Relaxed structures: NbW3S8

In NbW3S8, one S atom in 16 (site 3 of 4) was replaced by As, Br or Te. All runs used one cell of 24 atoms, in which the atoms and the lattice relaxed.

As substituting for S (site 3 of 4) in NbW3S8 (Pmm2), 1 in 16, relaxed in PBE+D3(BJ) (VASP):
24
Lattice="-6.3655 0 0 3.1827 -0.0026 5.5253 0 12.1054 -0.0057" pbc="T T T"
S -4.773 1.572 0.914
S -1.593 1.572 0.914
S -4.774 10.554 0.908
S -1.591 10.554 0.908
Nb -4.821 6.009 0.96
Nb -1.544 6.009 0.96
W -3.183 0.009 1.837
W 0 0.011 1.835
S -3.183 4.438 1.864
S 0 4.384 1.867
S -3.183 7.604 1.879
As 0 7.924 1.875
W 0 6.021 3.616
S -3.183 1.57 3.677
S 0 1.57 3.678
W -3.183 6.026 3.678
S -3.183 10.547 3.67
S 0 10.553 3.667
W -1.592 0.007 4.597
W 1.592 0.007 4.597
S -1.575 4.467 4.586
S 1.575 4.467 4.586
S -1.592 7.574 4.586
S 1.592 7.574 4.586

Br substituting for S (site 3 of 4) in NbW3S8 (Pmm2), 1 in 16, relaxed in PBE+D3(BJ) (VASP):
24
Lattice="-6.3811 0 0 3.1906 0.0041 5.5356 0 12.1359 0.009" pbc="T T T"
S -4.787 1.592 0.926
S -1.594 1.592 0.926
Nb -4.757 6.013 0.918
Nb -1.624 6.013 0.918
S -4.78 10.611 0.931
S -1.601 10.611 0.931
W 0 0.032 1.848
W -3.191 0.035 1.85
S -3.191 4.418 1.864
S 0 4.474 1.874
S -3.191 7.612 1.876
Br 0 7.823 1.867
S -3.191 1.597 3.69
S 0 1.595 3.689
W -3.191 6.012 3.681
W 0 6.015 3.718
S -3.191 10.606 3.703
S 0 10.614 3.71
W -1.597 0.038 4.615
W 1.597 0.038 4.615
S -1.589 4.445 4.594
S 1.589 4.445 4.594
S -1.6 7.587 4.59
S 1.6 7.587 4.59

Te substituting for S (site 3 of 4) in NbW3S8 (Pmm2), 1 in 16, relaxed in PBE+D3(BJ) (VASP):
24
Lattice="-6.3904 0 0 3.1952 0.0065 5.5477 0 12.3209 0.0144" pbc="T T T"
S -4.795 1.63 0.928
S -1.595 1.63 0.928
Nb -4.817 6.044 0.944
Nb -1.573 6.044 0.944
S -4.783 10.838 0.938
S -1.607 10.838 0.938
W -3.195 0.076 1.857
W 0 0.068 1.854
S -3.195 4.476 1.881
S 0 4.463 1.88
S -3.195 7.633 1.886
Te 0 8.1 1.859
S -3.195 1.637 3.699
S 0 1.633 3.697
W -3.195 6.06 3.699
W 0 6.056 3.678
S -3.195 10.829 3.718
S 0 10.841 3.73
W -1.6 0.08 4.625
W 1.6 0.08 4.625
S -1.589 4.497 4.604
S 1.589 4.497 4.604
S -1.593 7.619 4.601
S 1.593 7.619 4.601
